Relaxed structures: TaCo2Al5

In TaCo2Al5, every Co atom was replaced by Rh, Ag or Ir. Each began in the structure of TaCo2Al5, and the atoms and the lattice relaxed within its symmetry.

TaCo2Al5 (I4/mmm), relaxed in MS-PBEl (VASP):
{"group": "I4/mmm", "cell": {"a": 3.904, "c": 14.29}, "sites": [["Al", "2b", 0, 0, 0.5], ["Al", "8g", 0, 0.5, 0.1472], ["Co", "4e", 0, 0, 0.2445], ["Ta", "2a", 0, 0, 0]]}

TaRh2Al5 (I4/mmm), relaxed in PBEsol (our DFT code):
{"group": "I4/mmm", "cell": {"a": 4.004, "c": 14.555}, "sites": [["Al", "2b", 0, 0, 0.5], ["Al", "8g", 0, 0.5, 0.1411], ["Rh", "4e", 0, 0, 0.2422], ["Ta", "2a", 0, 0, 0]]}

TaRh2Al5 (I4/mmm), relaxed in MS-PBEl (VASP):
{"group": "I4/mmm", "cell": {"a": 4.026, "c": 14.574}, "sites": [["Al", "2b", 0, 0, 0.5], ["Al", "8g", 0, 0.5, 0.1414], ["Rh", "4e", 0, 0, 0.2432], ["Ta", "2a", 0, 0, 0]]}

TaRh2Al5 (I4/mmm), relaxed in HSE06 (our DFT code):
{"group": "I4/mmm", "cell": {"a": 4.008, "c": 14.572}, "sites": [["Al", "2b", 0, 0, 0.5], ["Al", "8g", 0, 0.5, 0.1423], ["Rh", "4e", 0, 0, 0.2417], ["Ta", "2a", 0, 0, 0]]}

TaAg2Al5 (I4/mmm), relaxed in PBEsol (our DFT code):
{"group": "I4/mmm", "cell": {"a": 3.875, "c": 17.113}, "sites": [["Ag", "4e", 0, 0, 0.2691], ["Al", "2b", 0, 0, 0.5], ["Al", "8g", 0, 0.5, 0.122], ["Ta", "2a", 0, 0, 0]]}

TaAg2Al5 (I4/mmm), relaxed in MS-PBEl (VASP):
{"group": "I4/mmm", "cell": {"a": 3.903, "c": 17.105}, "sites": [["Ag", "4e", 0, 0, 0.2685], ["Al", "2b", 0, 0, 0.5], ["Al", "8g", 0, 0.5, 0.1222], ["Ta", "2a", 0, 0, 0]]}

TaAg2Al5 (I4/mmm), relaxed in HSE06 (our DFT code):
{"group": "I4/mmm", "cell": {"a": 3.873, "c": 17.561}, "sites": [["Ag", "4e", 0, 0, 0.2725], ["Al", "2b", 0, 0, 0.5], ["Al", "8g", 0, 0.5, 0.1193], ["Ta", "2a", 0, 0, 0]]}

TaIr2Al5 (I4/mmm), relaxed in PBEsol (our DFT code):
{"group": "I4/mmm", "cell": {"a": 4.021, "c": 14.601}, "sites": [["Al", "2b", 0, 0, 0.5], ["Al", "8g", 0, 0.5, 0.1403], ["Ir", "4e", 0, 0, 0.2437], ["Ta", "2a", 0, 0, 0]]}

TaIr2Al5 (I4/mmm), relaxed in MS-PBEl (VASP):
{"group": "I4/mmm", "cell": {"a": 4.037, "c": 14.616}, "sites": [["Al", "2b", 0, 0, 0.5], ["Al", "8g", 0, 0.5, 0.1408], ["Ir", "4e", 0, 0, 0.2447], ["Ta", "2a", 0, 0, 0]]}

TaIr2Al5 (I4/mmm), relaxed in HSE06 (our DFT code):
{"group": "I4/mmm", "cell": {"a": 4.025, "c": 14.615}, "sites": [["Al", "2b", 0, 0, 0.5], ["Al", "8g", 0, 0.5, 0.1415], ["Ir", "4e", 0, 0, 0.2435], ["Ta", "2a", 0, 0, 0]]}

TaIr2Al5 (I4/mmm), held on the lattice of TaCo2Al5, relaxed in r2SCAN (our DFT code):
{"group": "I4/mmm", "cell": {"a": 3.893, "c": 14.238}, "sites": [["Al", "2b", 0, 0, 0.5], ["Al", "8g", 0, 0.5, 0.1382], ["Ir", "4e", 0, 0, 0.2444], ["Ta", "2a", 0, 0, 0]]}

TaIr2Al5 (I4/mmm), held on the lattice of TaCo2Al5, relaxed in PBEsol (our DFT code):
{"group": "I4/mmm", "cell": {"a": 3.888, "c": 14.248}, "sites": [["Al", "2b", 0, 0, 0.5], ["Al", "8g", 0, 0.5, 0.1379], ["Ir", "4e", 0, 0, 0.2443], ["Ta", "2a", 0, 0, 0]]}

TaIr2Al5 (I4/mmm), held on the lattice of TaCo2Al5, relaxed in MS-PBEl (VASP):
{"group": "I4/mmm", "cell": {"a": 3.904, "c": 14.29}, "sites": [["Al", "2b", 0, 0, 0.5], ["Al", "8g", 0, 0.5, 0.1384], ["Ir", "4e", 0, 0, 0.2451], ["Ta", "2a", 0, 0, 0]]}

TaIr2Al5 (I4/mmm), held on the lattice of TaCo2Al5, relaxed in HSE06 (our DFT code):
{"group": "I4/mmm", "cell": {"a": 3.885, "c": 14.236}, "sites": [["Al", "2b", 0, 0, 0.5], ["Al", "8g", 0, 0.5, 0.1389], ["Ir", "4e", 0, 0, 0.2442], ["Ta", "2a", 0, 0, 0]]}
